Orthorhombic Na2NiF4 from first principles

The starting structure is that of Li2CuF4 (P21/c), with Cu replaced by Ni, and Li replaced by Na.

Method
VASP relaxed the atoms and the lattice in PBE+U, with PBE PAW potentials (F, Na_pv, Ni_pv), a 520 eV cutoff, Gaussian smearing of 0.05 eV, U = 6.2 eV on Ni d and 7×3×4 k-points along the computed cell's own vectors. r2SCAN was run once at that geometry, with no U, from the same starting spins. The spins are collinear and spin–orbit coupling is left out, so no moment has an orbital part. An atom's moment is the part within a sphere round it, so the atoms' moments needn't add up to the cell's. In a test, such moments on V to Ni lay typically 0.2 to 0.4 μB from measured ordered moments. In a test, a search of spin orders like the one below ended with antiparallel spins for three in four known antiferromagnets, and with parallel ones for seven in eight ferromagnets.

Computing times, on virtual CPUs of a shared Intel Xeon server
Method | k-points | Work | Runs | Total CPU time
PBE+U (VASP) | 7×3×4 | 1 cell of 14 atoms, relaxed | 6 | 3.6 h
r2SCAN (VASP) | 7×3×4 | 1 cell of 14 atoms, fixed geometry | 1 | 27 min
A total includes any relaxation, mostly from another method's geometry, and further runs for band edges, spin states, other properties or references, whose cells and meshes can differ.

The atoms moved far, or the cell changed much in shape, as it relaxed. So its bonds may not be those of the starting structure. The PBE+U formation energy is against the pure elements, each relaxed by the same method but with no U on Ni. It includes the fitted corrections of Wang et al. (2021) that the Materials Project uses: −0.462 eV for each F and −2.541 eV for each Ni. In a test on known compounds, such values lay typically 0.05 eV per atom from measured enthalpies, and over 0.18 in one case of ten. It doesn't show whether the crystal is stable against other compounds.

Structure
The crystal is orthorhombic (Pbam). Its 14-atom cell in JSON:
{"lattice_angstrom": [[3.1367, 0.0, 0.4153], [0.0, 9.7438, 0.0], [-0.7369, 0.0, 5.5651]], "species": ["F", "F", "F", "F", "F", "F", "F", "F", "Na", "Na", "Na", "Na", "Ni", "Ni"], "fractional": [[0.0, 0.69, 0.3674], [0.0, 0.81, 0.8674], [0.5, 0.4554, 0.2723], [0.5, 0.9554, 0.2277], [0.5, 0.0446, 0.7723], [0.5, 0.5446, 0.7277], [0.0, 0.19, 0.1326], [0.0, 0.31, 0.6326], [0.5, 0.6812, 0.0687], [0.5, 0.1812, 0.4313], [0.5, 0.8188, 0.5687], [0.5, 0.3188, 0.9313], [0.0, 0.5, 0.5], [0.0, 0.0, 0.0]]}

Spin moments in μB, in the same order of atoms:
PBE+U: 0.02 0.02 0.05 0.05 0.05 0.05 0.02 0.02 0.00 0.00 0.00 0.00 1.84 1.84
r2SCAN: 0.04 0.04 0.07 0.07 0.07 0.07 0.04 0.04 0.00 0.00 0.00 0.00 1.76 1.76

Results
Property | Method and value
Net spin moment of the 14-atom cell | PBE+U gives 4.00 μB, r2SCAN gives 4.00 μB
Formation energy | PBE+U gives −2.725 eV/atom
Volume | PBE+U gives 12.36 Å³ per atom

In PBE+U the state given has parallel spins, and a gap at the computed k-points. Its spins started with sizes of 3 μB on Ni. The crystal was first relaxed from a start with parallel spins, and two other patterns of signs were then tried at that geometry. The first state is the one given. The nearest other had antiparallel spins that cancel, and lay within 1 meV per atom of Ni of it, above or below. So small a difference leaves the true order open. The relaxation kept the symmetry of the atoms and their starting spins. Any distortions of under 0.02 Å were then averaged out. The crystal started in the space group P21/c and ended in Pbam.